Relaxed structures: Ba2LaFe3O9

In Ba2LaFe3O9, every Fe atom was replaced by Al, Ti or Ru. Each began in the structure of Ba2LaFe3O9, and the atoms and the lattice relaxed within its symmetry.

Ba2LaAl3O9 (P-3m1), held on the lattice of Ba2LaFe3O9, relaxed in LDA (VASP):
{"group": "P-3m1", "cell": {"a": 5.425, "c": 6.612}, "sites": [["Al", "1b", 0, 0, 0.5], ["Al", "2d", "1/3", "2/3", 0.1637], ["Ba", "2d", "1/3", "2/3", 0.6611], ["La", "1a", 0, 0, 0], ["O", "3e", 0, 0.5, 0], ["O", "6i", 0.1623, 0.3246, 0.3228]]}
